Crystal record: PtCuS2 (Pmna)

The starting structure is a calculated one, made by putting other elements into a structure from the Materials Project or the Crystallography Open Database and relaxing it with the learned potential PET-OMat.

We optimised the atoms and lattice with plane-wave r2SCAN in our DFT code, keeping the symmetry. For comparison we relaxed it with PBEsol (our DFT code), the machine-learned potential PET-OMAD-S and MS-PBEl (VASP).

Computing times, on virtual CPUs of a shared AMD EPYC server
Method | k-points | One run
r2SCAN (our DFT code) | 6×7×7 | 63 s on 1 CPU
PBEsol (our DFT code) | 6×7×7 | 90 s on 1 CPU
r2SCAN+SOC (our DFT code) | 6×7×7 | 2.3 min on 2 CPUs
MS-PBEl (VASP) | 6×7×7 | not given
HSE06 (our DFT code) | 5×6×6 | 83 s on 4 CPUs
PET-OMAD-S | n/a | under 1 s on 1 CPU
PBEsol+DMFT (w2dynamics) | 8×8×6 | not given
One run is the wall time to compute the 8-atom cell from scratch, at fixed geometry with those k-points, plus any analysis of its bands, orbitals and charges, which differs between methods. DMFT's k-points and times are for primitive cells, which can have fewer atoms, and one run covers its bands and all the iterations of its loop.

The formation energy's elemental references include the S8 molecule. MS-PBEl is a meta-GGA “made simple”, meant for molecules on metals. The density of states is a broadened average over interpolated bands, and can be 20% or more from the value at the Fermi level itself.

data_PtCuS2
_symmetry_space_group_name_H-M 'Pmna'
_symmetry_Int_Tables_number 53
_cell_length_a 6.089
_cell_length_b 4.826
_cell_length_c 4.974
_cell_angle_alpha 90
_cell_angle_beta 90
_cell_angle_gamma 90
loop_
_atom_site_label
_atom_site_fract_x
_atom_site_fract_y
_atom_site_fract_z
S1 0.25 0.245 0.25
Cu1 0 0 0
Pt1 0 0.5 0.5

Property | r2SCAN | PBEsol | PET-OMAD-S | MS-PBEl
Formation energy (eV/atom) | −0.406 | −0.327 | −0.322 | −0.182
Volume per atom (Å³) | 18.27 | 17.89 | 17.71 | 18.40
Bulk modulus (GPa) | n/a | 109 | 95 | n/a
Density of states at E_F (states/eV per atom) | 0.30 | 0.30 | n/a | 0.31
Shear modulus (GPa) | n/a | 21 | 18 | n/a
Debye temperature from elasticity (K) | n/a | 218 | 202 | n/a
Highest phonon at Γ (cm⁻¹) | n/a | 433 | 426 | n/a

It has no band gap in r2SCAN, and the states at the Fermi level are mainly S p and Cu d. It has none in HSE06 either. Dynamical mean-field theory (PBEsol+DMFT in w2dynamics; U = 9.4 eV and J = 0.98 eV on Cu d; a static U of 3 eV on S p) describes the paramagnet at 600 K. Such results depend on U and J, and some true Mott insulators stay metals. The paramagnet is a Fermi liquid. It has a mass enhancement of 1.0 and no large unscreened d moment.

At 0 K, PBEsol finds an imaginary vibration in a supercell of 96 atoms, which may only come from too few k-points.